Relaxed structures: Fe7Co2

Films of Fe7Co2 with (10-10) faces were cut to different thicknesses. Each has the bulk's composition, and bare surfaces. Indices refer to the conventional cell of the ordered crystal (P-3m1). On the cubic axes of the simpler crystal in which Fe and Co aren't told apart, (10-10) is of the type {211}. The in-plane lattice was held at the bulk's, and all atoms relaxed.

The (10-10) surface of Fe7Co2 (P-3m1), 3.4 Å film, spin-polarized, relaxed in PBEsol:
9
Lattice="3.965 0 0 0 7.2796 0 0 0 15.2892" pbc="T T F"
Fe 0 0.903 6.454
Fe 0 3.402 6.547
Co 0 5.798 6.74
Fe 1.982 0 7.645
Fe 1.982 2.429 7.631
Fe 1.982 4.851 7.658
Co 0 1.482 8.549
Fe 0 3.878 8.742
Fe 0 6.377 8.835

The (10-10) surface of Fe7Co2 (P-3m1), 3.4 Å film, spin-polarized, relaxed in r2SCAN:
9
Lattice="4.0111 0 0 0 7.4084 0 0 0 15.2892" pbc="T T F"
Fe 0 0.953 6.371
Fe 0 3.53 6.502
Co 0 5.964 6.793
Fe 2.006 0 7.645
Fe 2.006 2.472 7.594
Fe 2.006 4.937 7.695
Co 0 1.444 8.496
Fe 0 3.879 8.787
Fe 0 6.455 8.918

The (10-10) surface of Fe7Co2 (P-3m1), 6.9 Å film, spin-polarized, relaxed in PBEsol:
18
Lattice="3.965 0 0 0 7.2796 0 0 0 18.7229" pbc="T T F"
Fe 0 0.915 6.571
Fe 0 3.369 6.551
Co 0 5.763 6.672
Fe 1.982 2.401 7.604
Fe 1.982 4.829 7.594
Fe 1.982 7.261 7.588
Co 0 1.624 8.793
Fe 0 4.036 8.8
Fe 0 6.489 8.814
Fe 1.982 0.79 9.909
Fe 1.982 3.244 9.923
Co 1.982 5.656 9.93
Fe 0 0.019 11.135
Fe 0 2.451 11.128
Fe 0 4.879 11.119
Co 1.982 1.516 12.051
Fe 1.982 3.91 12.172
Fe 1.982 6.365 12.152

The (10-10) surface of Fe7Co2 (P-3m1), 6.9 Å film, spin-polarized, relaxed in r2SCAN:
18
Lattice="4.0111 0 0 0 7.4084 0 0 0 18.7229" pbc="T T F"
Fe 0 0.944 6.521
Fe 0 3.474 6.47
Co 0 5.89 6.653
Fe 2.006 7.378 7.541
Fe 2.006 2.425 7.58
Fe 2.006 4.912 7.574
Co 0 1.651 8.774
Fe 0 4.084 8.771
Fe 0 6.599 8.81
Fe 2.006 0.809 9.913
Co 2.006 5.758 9.949
Fe 2.006 3.325 9.952
Fe 0 2.496 11.149
Fe 0 4.984 11.143
Fe 0 0.03 11.182
Co 2.006 1.518 12.07
Fe 2.006 6.464 12.202
Fe 2.006 3.935 12.253

The (10-10) surface of Fe7Co2 (P-3m1), 10.3 Å film, spin-polarized, relaxed in PBEsol:
27
Lattice="3.965 0 0 0 7.2796 0 0 0 22.1566" pbc="T T F"
Fe 0 3.363 6.544
Fe 0 0.913 6.57
Co 0 5.761 6.671
Fe 1.982 2.403 7.606
Fe 1.982 4.837 7.6
Fe 1.982 7.267 7.602
Co 0 1.621 8.787
Fe 0 4.029 8.788
Fe 0 6.487 8.807
Fe 1.982 0.801 9.93
Fe 1.982 3.243 9.928
Co 1.982 5.657 9.929
Fe 0 0 11.078
Fe 0 2.424 11.088
Fe 0 4.856 11.069
Co 1.982 1.622 12.227
Fe 1.982 4.037 12.229
Fe 1.982 6.479 12.226
Fe 0 0.793 13.35
Fe 0 3.251 13.369
Co 0 5.659 13.369
Fe 1.982 0.012 14.554
Fe 1.982 2.443 14.557
Fe 1.982 4.877 14.551
Co 0 1.519 15.486
Fe 0 3.917 15.613
Fe 0 6.367 15.586

The (10-10) surface of Fe7Co2 (P-3m1), 10.3 Å film, spin-polarized, relaxed in r2SCAN:
27
Lattice="4.0111 0 0 0 7.4084 0 0 0 22.1566" pbc="T T F"
Fe 0 3.462 6.426
Fe 0 0.931 6.497
Co 0 5.875 6.617
Fe 2.006 4.911 7.548
Fe 2.006 7.382 7.532
Fe 2.006 2.419 7.552
Fe 0 4.074 8.74
Co 0 1.646 8.755
Fe 0 6.594 8.78
Fe 2.006 0.816 9.915
Fe 2.006 3.326 9.915
Co 2.006 5.761 9.916
Fe 0 0 11.078
Fe 0 2.451 11.083
Fe 0 4.957 11.074
Co 2.006 1.648 12.241
Fe 2.006 4.083 12.241
Fe 2.006 6.592 12.242
Fe 0 0.815 13.376
Fe 0 3.334 13.417
Co 0 5.762 13.401
Fe 2.006 0.026 14.625
Fe 2.006 2.498 14.609
Fe 2.006 4.989 14.604
Co 0 1.533 15.54
Fe 0 3.946 15.731
Fe 0 6.478 15.659

The (10-10) surface of Fe7Co2 (P-3m1), 13.7 Å film, spin-polarized, relaxed in PBEsol:
36
Lattice="3.965 0 0 0 7.2796 0 0 0 25.5904" pbc="T T F"
Fe 0 3.359 6.548
Fe 0 0.912 6.567
Co 0 5.76 6.667
Fe 1.982 2.4 7.606
Fe 1.982 4.836 7.598
Fe 1.982 7.268 7.601
Co 0 1.617 8.789
Fe 0 4.027 8.788
Fe 0 6.484 8.806
Fe 1.982 0.798 9.927
Fe 1.982 3.241 9.922
Co 1.982 5.656 9.927
Fe 0 0.002 11.089
Fe 0 2.422 11.086
Fe 0 4.858 11.078
Co 1.982 1.618 12.222
Fe 1.982 4.029 12.22
Fe 1.982 6.474 12.222
Fe 0 0.805 13.368
Fe 0 3.251 13.371
Co 0 5.662 13.369
Fe 1.982 2.421 14.512
Fe 1.982 4.858 14.505
Fe 1.982 7.277 14.501
Co 0 1.623 15.663
Fe 0 4.039 15.668
Fe 0 6.482 15.663
Fe 1.982 0.796 16.784
Fe 1.982 3.253 16.803
Co 1.982 5.662 16.801
Fe 0 0.012 17.989
Fe 0 2.444 17.993
Fe 0 4.88 17.985
Co 1.982 1.52 18.923
Fe 1.982 3.921 19.043
Fe 1.982 6.368 19.024

The (10-10) surface of Fe7Co2 (P-3m1), 13.7 Å film, spin-polarized, relaxed in r2SCAN:
36
Lattice="4.0111 0 0 0 7.4084 0 0 0 25.5904" pbc="T T F"
Fe 0 3.471 6.402
Fe 0 0.938 6.477
Co 0 5.883 6.593
Fe 2.006 2.424 7.531
Fe 2.006 4.916 7.529
Fe 2.006 7.386 7.51
Co 0 1.648 8.733
Fe 0 4.076 8.716
Fe 0 6.597 8.757
Fe 2.006 0.816 9.896
Fe 2.006 3.325 9.889
Co 2.006 5.761 9.893
Fe 0 0.005 11.068
Fe 0 2.451 11.058
Fe 0 4.96 11.051
Co 2.006 1.646 12.216
Fe 2.006 4.075 12.211
Fe 2.006 6.587 12.217
Fe 0 0.822 13.374
Fe 0 3.333 13.379
Co 0 5.763 13.375
Fe 2.006 2.448 14.539
Fe 2.006 4.957 14.533
Fe 2.006 7.403 14.523
Co 0 1.647 15.697
Fe 0 4.083 15.702
Fe 0 6.592 15.694
Fe 2.006 0.811 16.834
Fe 2.006 3.332 16.874
Co 2.006 5.761 16.857
Fe 0 0.023 18.08
Fe 0 2.492 18.061
Fe 0 4.984 18.06
Co 2.006 1.526 18.997
Fe 2.006 6.47 19.113
Fe 2.006 3.938 19.189
